Relaxed structures: Fe3PtNi4

One point defect at a time was put into Fe3PtNi4: Fe vacancy (site 3 of 3); Pt vacancy; Ni-on-Pt antisite. The perfect cell has 32 atoms. Its lattice was held, and the atoms relaxed.

Fe3PtNi4 (Pmmm), spin-polarized, relaxed in r2SCAN:
{"group": "Pmmm", "cell": {"a": 2.589, "b": 5.093, "c": 7.146}, "sites": [["Fe", "1a", 0, 0, 0], ["Fe", "1c", 0, 0, 0.5], ["Fe", "1g", 0, 0.5, 0.5], ["Ni", "4v", 0.5, 0.2483, 0.2572], ["Pt", "1e", 0, 0.5, 0]]}

A neutral Fe vacancy (site 3 of 3) in Fe3PtNi4 (Pmmm), 32-atom cell, spin-polarized, relaxed in r2SCAN:
{"group": "Fmmm", "cell": {"a": 10.185, "b": 10.356, "c": 14.293}, "sites": [["Fe", "4a", 0, 0, 0], ["Fe", "8d", 0.25, 0, 0.25], ["Fe", "8e", 0.25, 0.25, 0], ["Fe", "8f", 0.25, 0.25, 0.25], ["Fe", "8g", 0.236, 0, 0.5], ["Fe", "8h", 0, 0.2366, 0.5], ["Ni", "32p", 0.1251, 0.1251, 0.1182], ["Ni", "32p", 0.1256, 0.1237, 0.3785], ["Pt", "8c", 0, 0.25, 0.25], ["Pt", "8i", 0, 0, 0.2496]]}

A neutral Fe vacancy (site 3 of 3) in Fe3PtNi4 (Pmmm), 32-atom cell, spin-polarized, relaxed in PBEsol:
{"group": "Fmmm", "cell": {"a": 10.085, "b": 10.225, "c": 14.206}, "sites": [["Fe", "4a", 0, 0, 0], ["Fe", "8d", 0.25, 0, 0.25], ["Fe", "8e", 0.25, 0.25, 0], ["Fe", "8f", 0.25, 0.25, 0.25], ["Fe", "8g", 0.2471, 0, 0.5], ["Fe", "8h", 0, 0.2475, 0.5], ["Ni", "32p", 0.126, 0.1239, 0.3808], ["Ni", "32p", 0.1264, 0.1248, 0.1206], ["Pt", "8c", 0, 0.25, 0.25], ["Pt", "8i", 0, 0, 0.2519]]}

A neutral Pt vacancy in Fe3PtNi4 (Pmmm), 32-atom cell, spin-polarized, relaxed in r2SCAN:
{"group": "Fmmm", "cell": {"a": 10.185, "b": 10.356, "c": 14.293}, "sites": [["Fe", "8c", 0, 0.25, 0.25], ["Fe", "8d", 0.25, 0, 0.25], ["Fe", "8e", 0.25, 0.25, 0], ["Fe", "8f", 0.25, 0.25, 0.25], ["Fe", "8g", 0.2379, 0, 0], ["Fe", "8i", 0, 0, 0.2494], ["Ni", "32p", 0.125, 0.1233, 0.1278], ["Ni", "32p", 0.126, 0.1259, 0.3731], ["Pt", "4b", 0, 0, 0.5], ["Pt", "8h", 0, 0.2392, 0]]}

A neutral Pt vacancy in Fe3PtNi4 (Pmmm), 32-atom cell, spin-polarized, relaxed in PBEsol:
{"group": "Fmmm", "cell": {"a": 10.085, "b": 10.225, "c": 14.206}, "sites": [["Fe", "8c", 0, 0.25, 0.25], ["Fe", "8d", 0.25, 0, 0.25], ["Fe", "8e", 0.25, 0.25, 0], ["Fe", "8f", 0.25, 0.25, 0.25], ["Fe", "8g", 0.2375, 0, 0], ["Fe", "8i", 0, 0, 0.25], ["Ni", "32p", 0.1254, 0.123, 0.129], ["Ni", "32p", 0.1268, 0.1261, 0.3722], ["Pt", "4b", 0, 0, 0.5], ["Pt", "8h", 0, 0.2367, 0]]}

A neutral Ni-on-Pt antisite in Fe3PtNi4 (Pmmm), 32-atom cell, spin-polarized, relaxed in r2SCAN:
{"group": "Fmmm", "cell": {"a": 10.185, "b": 10.356, "c": 14.293}, "sites": [["Fe", "8c", 0, 0.25, 0.25], ["Fe", "8d", 0.25, 0, 0.25], ["Fe", "8e", 0.25, 0.25, 0], ["Fe", "8f", 0.25, 0.25, 0.25], ["Fe", "8g", 0.2451, 0, 0], ["Fe", "8i", 0, 0, 0.2501], ["Ni", "4a", 0, 0, 0], ["Ni", "32p", 0.1246, 0.1227, 0.1271], ["Ni", "32p", 0.1259, 0.1257, 0.3723], ["Pt", "4b", 0, 0, 0.5], ["Pt", "8h", 0, 0.2433, 0]]}

A neutral Ni-on-Pt antisite in Fe3PtNi4 (Pmmm), 32-atom cell, spin-polarized, relaxed in PBEsol:
{"group": "Fmmm", "cell": {"a": 10.085, "b": 10.225, "c": 14.206}, "sites": [["Fe", "8c", 0, 0.25, 0.25], ["Fe", "8d", 0.25, 0, 0.25], ["Fe", "8e", 0.25, 0.25, 0], ["Fe", "8f", 0.25, 0.25, 0.25], ["Fe", "8g", 0.2448, 0, 0], ["Fe", "8i", 0, 0, 0.2503], ["Ni", "4a", 0, 0, 0], ["Ni", "32p", 0.1251, 0.1227, 0.128], ["Ni", "32p", 0.1268, 0.1258, 0.3715], ["Pt", "4b", 0, 0, 0.5], ["Pt", "8h", 0, 0.2433, 0]]}
